Relaxed structures: Cr3PtN

In Cr3PtN, every Pt atom was replaced by Ni or Sn. Each began in the structure of Cr3PtN, and the atoms and the lattice relaxed within its symmetry.

Cr3PtN (P-4m2), spin-polarized, relaxed in OFR2 (VASP):
{"group": "P-4m2", "cell": {"a": 3.862, "c": 3.943}, "sites": [["Cr", "1b", 0.5, 0.5, 0], ["Cr", "2g", 0, 0.5, 0.4716], ["N", "1c", 0.5, 0.5, 0.5], ["Pt", "1a", 0, 0, 0]]}

Cr3NiN (P-4m2), relaxed in r2SCAN (our DFT code):
{"group": "P-4m2", "cell": {"a": 3.726, "c": 3.753}, "sites": [["Cr", "1b", 0.5, 0.5, 0], ["Cr", "2g", 0, 0.5, 0.468], ["N", "1c", 0.5, 0.5, 0.5], ["Ni", "1a", 0, 0, 0]]}

Cr3NiN (P-4m2), relaxed in OFR2 (VASP):
{"group": "P-4m2", "cell": {"a": 3.721, "c": 3.76}, "sites": [["Cr", "1b", 0.5, 0.5, 0], ["Cr", "2g", 0, 0.5, 0.4616], ["N", "1c", 0.5, 0.5, 0.5], ["Ni", "1a", 0, 0, 0]]}

Cr3SnN (Pm-3m), spin-polarized, relaxed in PBEsol (VASP):
{"group": "Pm-3m", "cell": {"a": 3.88}, "sites": [["Cr", "3c", 0, 0.5, 0.5], ["N", "1b", 0.5, 0.5, 0.5], ["Sn", "1a", 0, 0, 0]]}

Cr3NiN (P-4m2), held on the lattice of Cr3PtN, spin-polarized, relaxed in PBEsol (VASP):
{"group": "P-4m2", "cell": {"a": 3.796, "c": 3.839}, "sites": [["Cr", "1b", 0.5, 0.5, 0], ["Cr", "2g", 0, 0.5, 0.466], ["N", "1c", 0.5, 0.5, 0.5], ["Ni", "1a", 0, 0, 0]]}

Cr3NiN (P-4m2), held on the lattice of Cr3PtN, spin-polarized, relaxed in OFR2 (VASP):
{"group": "P-4m2", "cell": {"a": 3.862, "c": 7.886}, "sites": [["Cr", "1b", 0.5, 0.5, 0], ["Cr", "1c", 0.5, 0.5, 0.5], ["Cr", "2g", 0, 0.5, 0.2688], ["Cr", "2g", 0, 0.5, 0.769], ["N", "2f", 0.5, 0.5, 0.25], ["Ni", "1a", 0, 0, 0], ["Ni", "1d", 0, 0, 0.5]]}
